Computed properties of Hf2Si5C7 (R3m)

This crystal was derived from Ti2Si5C7 (R3m; itself made from SiC by substitution) by replacing Ti by Hf.

Method
Structure relaxed by r2SCAN in the program VASP. Relaxed separately: PBEsol (VASP) and the machine-learned potential PET-OMat-S.

Computing times, on virtual CPUs of a shared Intel Xeon server
Method | k-points | One run
r2SCAN (VASP) | 12×12×12 | 2 min on 16 CPUs
PBEsol (VASP) | 12×12×12 | 1.8 min on 8 CPUs
PET-OMat-S | n/a | under 1 s on 1 CPU
One run is the wall time to compute the 14-atom cell from scratch, at fixed geometry with those k-points, plus any analysis of its bands, orbitals and charges, which differs between methods.

A machine-learned potential finds that this structure, once disturbed, distorts and gains at least 80 meV per atom. The formation energy's elemental references include diamond-cubic C.

Structure
The crystal is trigonal (R3m). Its primitive cell in POSCAR format:
Hf2Si5C7
1.0
-1.6012 -2.7734 0
-3.2025 0 0
1.6012 0.9245 -18.6946
C Si Hf
7 5 2
Direct
0.1535 0.1535 0.4606
0.253 0.253 0.759
0.3864 0.3864 0.1592
0.5426 0.5426 0.6279
0.6754 0.6754 0.0262
0.7761 0.7761 0.3282
0.9642 0.9642 0.8926
0.2869 0.2869 0.8608
0.5756 0.5756 0.7268
0.7094 0.7094 0.1283
0.8097 0.8097 0.429
0.9981 0.9981 0.9944
0.1931 0.1931 0.5793
0.4259 0.4259 0.2777

Properties
Method | Band gap (eV) | Formation energy (eV/atom) | Volume per atom (Å³) | Bulk modulus (GPa)
r2SCAN | 1.33 | −0.212 | 11.86 | n/a
PBEsol | 0.97 | −0.097 | 11.80 | n/a
PET-OMat-S | n/a | −0.097 | 12.07 | 176

In r2SCAN the gap is direct; the valence edge is mainly C p and Hf p; the conduction edge is mainly Hf d.

Stability
At 0 K, PET-OMat-S finds no imaginary vibration in a supercell of 56 atoms.